Relaxed structures: Sn3N4

One point defect at a time was put into Sn3N4: N vacancy (site 1 of 4); N vacancy (site 4 of 4). The perfect cell has 28 atoms. Its lattice was held, and the atoms relaxed.

A neutral N vacancy (site 1 of 4) in Sn3N4 (P31c), 28-atom cell, spin-polarized, relaxed in PBEsol (VASP):
27
Lattice="0 0 6.5883 9.1037 0 0 -4.5519 7.8841 0" pbc="T T T"
N -0.007 5.218 0.883
Sn -1.895 4.547 1.266
Sn 0.37 7.192 1.278
Sn 1.514 3.944 1.388
N 2.912 5.481 1.536
N 7.586 2.549 1.602
N -1.583 7.811 1.583
N -2.673 5.205 3.044
N 1.26 7.517 3.09
N 0.046 0.061 3.179
Sn -0.32 2.081 3.228
Sn 3.064 6.585 3.261
Sn -2.598 7.227 3.265
N 4.521 2.614 4.173
Sn 4.89 0.658 4.576
Sn 2.629 3.312 4.566
Sn 6.047 3.901 4.555
N 7.546 2.488 4.811
N 3.244 5.286 4.808
N 2.948 0.052 4.879
N 5.861 0.29 6.344
N 5.897 4.896 6.346
N 1.987 2.682 6.443
N 0.012 0.006 6.491
Sn 7.596 1.36 6.535
Sn 1.949 0.634 6.565
Sn 4.126 5.895 6.551

A neutral N vacancy (site 4 of 4) in Sn3N4 (P31c), 28-atom cell, spin-polarized, relaxed in PBEsol (VASP):
{"group": "P3", "cell": {"a": 9.104, "c": 6.588}, "sites": [["N", "1a", 0, 0, 0.866], ["N", "1c", "2/3", "1/3", 0.0044], ["N", "1c", "2/3", "1/3", 0.5028], ["N", "3d", 0.0114, 0.3028, 0.5382], ["N", "3d", 0.0536, 0.3805, 0.0382], ["N", "3d", 0.3391, 0.3203, 0.7603], ["N", "3d", 0.3426, 0.3344, 0.2576], ["Sn", "3d", 0.0893, 0.2502, 0.8085], ["Sn", "3d", 0.1818, 0.4297, 0.3098], ["Sn", "3d", 0.4129, 0.2477, 0.5032], ["Sn", "3d", 0.4954, 0.415, 0.0043]]}
